Relaxed structures: AgNiAl

Films of AgNiAl with (110) faces were cut to different thicknesses. Each has the bulk's composition, and bare surfaces. The in-plane lattice was held at the bulk's, and all atoms relaxed.

The (110) surface of AgNiAl (I4mm), 4.2 Å film, relaxed in PBE (VASP):
6
Lattice="5.17 -0.0055 0 -1.7422 3.8759 0 0 0 15.1225" pbc="T T F"
Al 2.163 3.302 6.375
Ag 1.471 0.661 6.464
Ni 4.092 1.839 6.709
Ni 3.221 3.777 8.414
Al 3.034 1.364 8.748
Ag 0.6 2.599 8.658

The (110) surface of AgNiAl (I4mm), 6.4 Å film, relaxed in PBE (VASP):
9
Lattice="5.17 -0.0055 0 -1.7422 3.8759 0 0 0 17.2449" pbc="T T F"
Ag 1.453 0.653 6.439
Al 2.192 3.315 6.451
Ni 4.094 1.84 6.64
Al 2.996 1.347 8.622
Ag 0.57 2.586 8.622
Ni 3.265 3.797 8.622
Ni 4.094 1.84 10.605
Ag 1.453 0.653 10.806
Al 2.192 3.315 10.794

The (110) surface of AgNiAl (I4mm), 8.5 Å film, relaxed in PBE (VASP):
12
Lattice="5.17 -0.0055 0 -1.7422 3.8759 0 0 0 19.3674" pbc="T T F"
Ag 1.464 0.658 6.424
Al 2.184 3.311 6.412
Ni 4.071 1.83 6.658
Ag 0.562 2.582 8.606
Ni 3.27 3.8 8.575
Al 3.031 1.362 8.685
Al 2.16 3.3 10.683
Ag 1.434 0.644 10.762
Ni 4.141 1.862 10.793
Ni 3.2 3.768 12.71
Ag 0.593 2.596 12.944
Al 3.055 1.373 12.956

The (110) surface of AgNiAl (I4mm), 10.6 Å film, relaxed in PBE (VASP):
15
Lattice="5.17 -0.0055 0 -1.7422 3.8759 0 0 0 21.4898" pbc="T T F"
Ag 1.456 0.654 6.433
Al 2.188 3.313 6.418
Ni 4.084 1.836 6.651
Ag 0.573 2.587 8.607
Ni 3.253 3.792 8.594
Al 3.019 1.357 8.661
Ag 1.419 0.638 10.745
Ni 4.138 1.86 10.745
Al 2.19 3.314 10.745
Al 3.019 1.357 12.829
Ag 0.573 2.587 12.883
Ni 3.253 3.792 12.896
Ni 4.084 1.836 14.839
Ag 1.456 0.654 15.056
Al 2.188 3.313 15.072
